Trigonal La3Fe5HfO14 from first principles

The starting structure is that of La3Ga5HfO14 (P321), with Ga replaced by Fe.

Method
VASP relaxed the atoms and the lattice in PBE+U, with PBE PAW potentials (O, Fe_pv, La, Hf_pv), a 520 eV cutoff, Gaussian smearing of 0.05 eV, U = 5.3 eV on Fe d and 3×3×4 k-points along the computed cell's own vectors. r2SCAN was run once at that geometry, with no U, from the same starting spins. The spins are collinear and spin–orbit coupling is left out, so no moment has an orbital part. An atom's moment is the part within a sphere round it, so the atoms' moments needn't add up to the cell's. In a test, such moments on V to Ni lay typically 0.2 to 0.4 μB from measured ordered moments. In a test, a search of spin orders like the one below ended with antiparallel spins for three in four known antiferromagnets, and with parallel ones for seven in eight ferromagnets.

Computing times, on virtual CPUs of a shared Intel Xeon server
Method | k-points | Work | Runs | Total CPU time
PBE+U (VASP) | 3×3×4 | 1 cell of 23 atoms, relaxed | 6 | 2.6 h
r2SCAN (VASP) | 3×3×4 | 1 cell of 23 atoms, fixed geometry | 1 | 1.7 h
A total includes any relaxation, mostly from another method's geometry, and further runs for band edges, spin states, other properties or references, whose cells and meshes can differ.

The PBE+U formation energy is against the pure elements, each relaxed by the same method but with no U on Fe. It includes the fitted corrections of Wang et al. (2021) that the Materials Project uses: −0.687 eV for each O and −2.256 eV for each Fe. In a test on known compounds, such values lay typically 0.05 eV per atom from measured enthalpies, and over 0.18 in one case of ten. It doesn't show whether the crystal is stable against other compounds.

Structure
The crystal is trigonal, P321 (No. 150), with a = 8.343 Å, c = 5.294 Å. These and the sites are of the conventional cell, and the computed one has 23 atoms.

Element | Site | Position | Spin moment in PBE+U (μB) | Spin moment in r2SCAN (μB)
O | 6g | 0.1538, 0.2238, 0.2406 | 0.12 | 0.16
O | 2d | 1/3, 2/3, 0.1790 | −0.15 | −0.20
O | 6g | 0.4582, 0.1396, 0.3039 | −0.01 | −0.01
Fe | 2d | 2/3, 1/3, 0.4687 | −4.14 | −3.88
Fe | 3f | 0, 0.2378, 1/2 | 4.23 | 4.02
La | 3e | 0, 0.5724, 0 | 0.02 | 0.02
Hf | 1a | 0, 0, 0 | 0.04 | 0.04

Results
Property | Method and value
Net spin moment of the 23-atom cell | PBE+U gives 5.00 μB, r2SCAN gives 5.00 μB
Formation energy | PBE+U gives −2.724 eV/atom
Volume | PBE+U gives 13.88 Å³ per atom

In PBE+U the state given has antiparallel spins that don't cancel, and a gap at the computed k-points. Its spins started with sizes of 5 μB on Fe. The crystal was first relaxed from a start with parallel spins, and two other patterns of signs were then tried at that geometry. The lower lay 100 meV per atom of Fe below the first state, so it was relaxed in its turn and is the one given. The first had parallel spins, with a net moment of 25.00 μB for this cell. An order that wasn't tried may lie lower. The relaxation kept the symmetry of the atoms and their starting spins. Any distortions of under 0.02 Å were then averaged out.